Crystal record: Fe2Pt2Cu3 (I4/mmm)

This crystal was built from Fe2Pt2Ni3 (I4/mmm; itself made from Ni by substitution) by replacing Ni by Cu.

PBE: plane-wave DFT (VASP), gave the structure

Computing times, on virtual CPUs of a shared server
Method | k-points | Work | Runs | Total CPU time
PBE (VASP) | 13×13×13 | 5 cells of 7 atoms, relaxed | 25 | 11 h
This crystal was computed as one of a series. A total includes any relaxation, mostly from another method's geometry, and further runs for band edges, spin states, other properties or references, whose cells and meshes can differ.

The density of states is a broadened average over interpolated bands, and can be 20% or more from the value at the Fermi level itself. The spins were started parallel, and another order may lie lower.

The crystal is tetragonal (I4/mmm). Its primitive cell in POSCAR format:
Fe2Pt2Cu3
1.0
0 -2.7511 0
-2.7511 0 0
1.3755 -1.3755 -12.1722
Fe Cu Pt
2 3 2
Direct
0.7847 0.2153 0.4307
0.2153 0.7847 0.5693
0.066 0.934 0.8679
0.5 0.5 0
0.934 0.066 0.1321
0.6418 0.3582 0.7165
0.3582 0.6418 0.2835

Method | Formation energy (eV/atom) | Spin moment per atom (μB) | Volume per atom (Å³) | Density of states at E_F (states/eV per atom)
PBE | −0.097 | 0.87 | 13.16 | 0.58

It has no band gap in PBE. The machine-learned potential MACE-MPA-0 has no result, as it relaxes the crystal to another structure. The force field EAM has no result, as it relaxes the parent to another structure.